Relaxed structures: Sn2TiSe4Te2

Hydrostatic pressure was applied to Sn2TiSe4Te2. The atoms and the lattice relaxed at each pressure.

Sn2TiSe4Te2 (C2/m), relaxed in rVV10 (our DFT code):
{"group": "C2/m", "cell": {"a": 13.491, "b": 3.837, "c": 10.209, "beta": 101.53}, "sites": [["Se", "4i", 0.0414, 0.5, 0.8399], ["Se", "4i", 0.192, 0, 0.1072], ["Sn", "4i", 0.156, 0.5, 0.2864], ["Te", "4i", 0.1045, 0, 0.5311], ["Ti", "2a", 0, 0, 0]]}

Sn2TiSe4Te2 (C2/m), relaxed in SCAN+rVV10 (VASP):
{"group": "C2/m", "cell": {"a": 13.495, "b": 3.764, "c": 9.949, "beta": 103.59}, "sites": [["Se", "4i", 0.0378, 0.5, 0.838], ["Se", "4i", 0.1916, 0, 0.116], ["Sn", "4i", 0.1583, 0.5, 0.2949], ["Te", "4i", 0.1057, 0, 0.5286], ["Ti", "2a", 0, 0, 0]]}

Sn2TiSe4Te2 (C2/m), relaxed in LDA (CP2K):
{"group": "C2/m", "cell": {"a": 13.125, "b": 3.731, "c": 9.463, "beta": 101.11}, "sites": [["Se", "4i", 0.0423, 0.5, 0.8323], ["Se", "4i", 0.1916, 0, 0.1142], ["Sn", "4i", 0.155, 0.5, 0.3034], ["Te", "4i", 0.1161, 0, 0.5368], ["Ti", "2a", 0, 0, 0]]}

Sn2TiSe4Te2 (C2/m), at 1.5 GPa, relaxed in rVV10 (our DFT code):
{"group": "C2/m", "cell": {"a": 13.308, "b": 3.799, "c": 9.905, "beta": 101.21}, "sites": [["Se", "4i", 0.0416, 0.5, 0.8349], ["Se", "4i", 0.1939, 0, 0.1073], ["Sn", "4i", 0.1581, 0.5, 0.2934], ["Te", "4i", 0.1073, 0, 0.5364], ["Ti", "2a", 0, 0, 0]]}

Sn2TiSe4Te2 (C2/m), at 1.5 GPa, relaxed in r2SCAN+D3(BJ) (our DFT code):
{"group": "C2/m", "cell": {"a": 13.421, "b": 3.748, "c": 9.394, "beta": 102.71}, "sites": [["Se", "4i", 0.0384, 0.5, 0.8293], ["Se", "4i", 0.1904, 0, 0.1214], ["Sn", "4i", 0.1578, 0.5, 0.312], ["Te", "4i", 0.1197, 0, 0.5393], ["Ti", "2a", 0, 0, 0]]}

Sn2TiSe4Te2 (C2/m), at 1.5 GPa, relaxed in HSE06+D3(BJ) (our DFT code):
{"group": "C2/m", "cell": {"a": 13.155, "b": 3.681, "c": 9.18, "beta": 102.09}, "sites": [["Se", "4i", 0.0404, 0.5, 0.8264], ["Se", "4i", 0.1921, 0, 0.118], ["Sn", "4i", 0.1582, 0.5, 0.3133], ["Te", "4i", 0.1187, 0, 0.5439], ["Ti", "2a", 0, 0, 0]]}

Sn2TiSe4Te2 (C2/m), at 3 GPa, relaxed in rVV10 (our DFT code):
{"group": "C2/m", "cell": {"a": 13.167, "b": 3.77, "c": 9.665, "beta": 100.68}, "sites": [["Se", "4i", 0.0425, 0.5, 0.8314], ["Se", "4i", 0.1948, 0, 0.1081], ["Sn", "4i", 0.1585, 0.5, 0.2997], ["Te", "4i", 0.1102, 0, 0.5405], ["Ti", "2a", 0, 0, 0]]}

Sn2TiSe4Te2 (C2/m), at 3 GPa, relaxed in r2SCAN+D3(BJ) (our DFT code):
{"group": "C2/m", "cell": {"a": 13.237, "b": 3.72, "c": 9.286, "beta": 102.02}, "sites": [["Se", "4i", 0.0398, 0.5, 0.8275], ["Se", "4i", 0.1919, 0, 0.1191], ["Sn", "4i", 0.1579, 0.5, 0.3119], ["Te", "4i", 0.119, 0, 0.5416], ["Ti", "2a", 0, 0, 0]]}

Sn2TiSe4Te2 (C2/m), at 3 GPa, relaxed in HSE06+D3(BJ) (our DFT code):
{"group": "C2/m", "cell": {"a": 13.016, "b": 3.652, "c": 9.098, "beta": 101.67}, "sites": [["Se", "4i", 0.0417, 0.5, 0.8252], ["Se", "4i", 0.1933, 0, 0.1163], ["Sn", "4i", 0.158, 0.5, 0.3134], ["Te", "4i", 0.1182, 0, 0.546], ["Ti", "2a", 0, 0, 0]]}

Sn2TiSe4Te2 (C2/m), at 4.5 GPa, relaxed in rVV10 (our DFT code):
{"group": "C2/m", "cell": {"a": 13.053, "b": 3.743, "c": 9.494, "beta": 100.04}, "sites": [["Se", "4i", 0.0438, 0.5, 0.829], ["Se", "4i", 0.195, 0, 0.1083], ["Sn", "4i", 0.1582, 0.5, 0.3043], ["Te", "4i", 0.1127, 0, 0.5441], ["Ti", "2a", 0, 0, 0]]}

Sn2TiSe4Te2 (C2/m), at 4.5 GPa, relaxed in r2SCAN+D3(BJ) (our DFT code):
{"group": "C2/m", "cell": {"a": 13.103, "b": 3.695, "c": 9.193, "beta": 101.52}, "sites": [["Se", "4i", 0.0408, 0.5, 0.826], ["Se", "4i", 0.193, 0, 0.1172], ["Sn", "4i", 0.1579, 0.5, 0.312], ["Te", "4i", 0.1187, 0, 0.5437], ["Ti", "2a", 0, 0, 0]]}

Sn2TiSe4Te2 (C2/m), at 4.5 GPa, relaxed in HSE06+D3(BJ) (our DFT code):
{"group": "C2/m", "cell": {"a": 12.902, "b": 3.628, "c": 9.024, "beta": 101.34}, "sites": [["Se", "4i", 0.0427, 0.5, 0.8241], ["Se", "4i", 0.1942, 0, 0.1149], ["Sn", "4i", 0.1579, 0.5, 0.3135], ["Te", "4i", 0.118, 0, 0.5477], ["Ti", "2a", 0, 0, 0]]}

Sn2TiSe4Te2 (C2/m), at 6 GPa, relaxed in rVV10 (our DFT code):
{"group": "C2/m", "cell": {"a": 12.959, "b": 3.716, "c": 9.386, "beta": 99.7}, "sites": [["Se", "4i", 0.0447, 0.5, 0.8274], ["Se", "4i", 0.1955, 0, 0.1079], ["Sn", "4i", 0.158, 0.5, 0.3064], ["Te", "4i", 0.1138, 0, 0.5468], ["Ti", "2a", 0, 0, 0]]}

Sn2TiSe4Te2 (C2/m), at 6 GPa, relaxed in r2SCAN+D3(BJ) (our DFT code):
{"group": "C2/m", "cell": {"a": 12.989, "b": 3.67, "c": 9.121, "beta": 101.18}, "sites": [["Se", "4i", 0.0417, 0.5, 0.8249], ["Se", "4i", 0.1939, 0, 0.1159], ["Sn", "4i", 0.1579, 0.5, 0.3121], ["Te", "4i", 0.1184, 0, 0.5455], ["Ti", "2a", 0, 0, 0]]}

Sn2TiSe4Te2 (C2/m), at 6 GPa, relaxed in SCAN+rVV10 (VASP):
{"group": "C2/m", "cell": {"a": 12.941, "b": 3.666, "c": 9.202, "beta": 101.34}, "sites": [["Se", "4i", 0.0421, 0.5, 0.8263], ["Se", "4i", 0.1951, 0, 0.1145], ["Sn", "4i", 0.1585, 0.5, 0.3103], ["Te", "4i", 0.1138, 0, 0.5444], ["Ti", "2a", 0, 0, 0]]}

Sn2TiSe4Te2 (C2/m), at 6 GPa, relaxed in HSE06+D3(BJ) (our DFT code):
{"group": "C2/m", "cell": {"a": 12.804, "b": 3.606, "c": 8.961, "beta": 101.11}, "sites": [["Se", "4i", 0.0436, 0.5, 0.8233], ["Se", "4i", 0.1951, 0, 0.1138], ["Sn", "4i", 0.1576, 0.5, 0.3137], ["Te", "4i", 0.1179, 0, 0.5492], ["Ti", "2a", 0, 0, 0]]}

Sn2TiSe4Te2 (C2/m), at 6 GPa, relaxed in LDA (CP2K):
{"group": "C2/m", "cell": {"a": 12.667, "b": 3.622, "c": 9.025, "beta": 99.17}, "sites": [["Se", "4i", 0.0457, 0.5, 0.8246], ["Se", "4i", 0.1954, 0, 0.1076], ["Sn", "4i", 0.1565, 0.5, 0.3082], ["Te", "4i", 0.1181, 0, 0.5492], ["Ti", "2a", 0, 0, 0]]}
